Relaxed structures: PtTa2Te6

In PtTa2Te6, a fraction x of the Pt atoms was replaced by Sn. Every composition used one cell of 18 atoms with 2 of these sites, and the atoms and the lattice relaxed.

PtTa2Te6 (P-1), relaxed in r2SCAN+D3(BJ) (VASP):
{"group": "P-1", "cell": {"a": 3.673, "b": 8.057, "c": 8.763, "alpha": 105.25, "beta": 102.09, "gamma": 90.01}, "sites": [["Pt", "1a", 0, 0, 0], ["Ta", "2i", 0.3137, 0.6186, 0.6273], ["Te", "2i", 0.151, 0.6095, 0.3012], ["Te", "2i", 0.1633, 0.1028, 0.3261], ["Te", "2i", 0.4862, 0.7536, 0.9726]]}

PtTa2Te6 (P-1), relaxed in rev-vdW-DF2 (VASP):
{"group": "P-1", "cell": {"a": 3.625, "b": 8.055, "c": 8.847, "alpha": 105.26, "beta": 101.8, "gamma": 90.01}, "sites": [["Pt", "1a", 0, 0, 0], ["Ta", "2i", 0.3125, 0.6156, 0.6253], ["Te", "2i", 0.1518, 0.6169, 0.3029], ["Te", "2i", 0.1623, 0.1006, 0.3247], ["Te", "2i", 0.4844, 0.7464, 0.969]]}

SnPtTa4Te12 (P-1), relaxed in rev-vdW-DF2 (VASP):
{"group": "P-1", "cell": {"a": 7.33, "b": 8.787, "c": 8.994, "alpha": 97.99, "beta": 101.97, "gamma": 114.5}, "sites": [["Pt", "1d", 0.5, 0, 0], ["Sn", "1a", 0, 0, 0], ["Ta", "2i", 0.0369, 0.3826, 0.3722], ["Ta", "2i", 0.4673, 0.6164, 0.6279], ["Te", "2i", 0.108, 0.3756, 0.6848], ["Te", "2i", 0.1239, 0.7228, 0.9636], ["Te", "2i", 0.1419, 0.1039, 0.3481], ["Te", "2i", 0.3692, 0.8992, 0.6814], ["Te", "2i", 0.3848, 0.6189, 0.3082], ["Te", "2i", 0.4197, 0.2791, 0.0364]]}

SnTa2Te6 (P-1), relaxed in r2SCAN+D3(BJ) (VASP):
{"group": "P-1", "cell": {"a": 3.76, "b": 8.127, "c": 9.078, "alpha": 75.01, "beta": 78.05, "gamma": 89.97}, "sites": [["Sn", "1a", 0, 0, 0], ["Ta", "2i", 0.3179, 0.6237, 0.3641], ["Te", "2i", 0.1608, 0.6122, 0.6784], ["Te", "2i", 0.1719, 0.1098, 0.6566], ["Te", "2i", 0.4837, 0.7149, 0.0335]]}

SnTa2Te6 (P-1), relaxed in rev-vdW-DF2 (VASP):
{"group": "P-1", "cell": {"a": 3.739, "b": 8.075, "c": 9.05, "alpha": 104.02, "beta": 101.91, "gamma": 90.05}, "sites": [["Sn", "1a", 0, 0, 0], ["Ta", "2i", 0.3164, 0.6184, 0.633], ["Te", "2i", 0.1595, 0.6207, 0.3188], ["Te", "2i", 0.173, 0.1114, 0.347], ["Te", "2i", 0.4804, 0.7043, 0.9629]]}
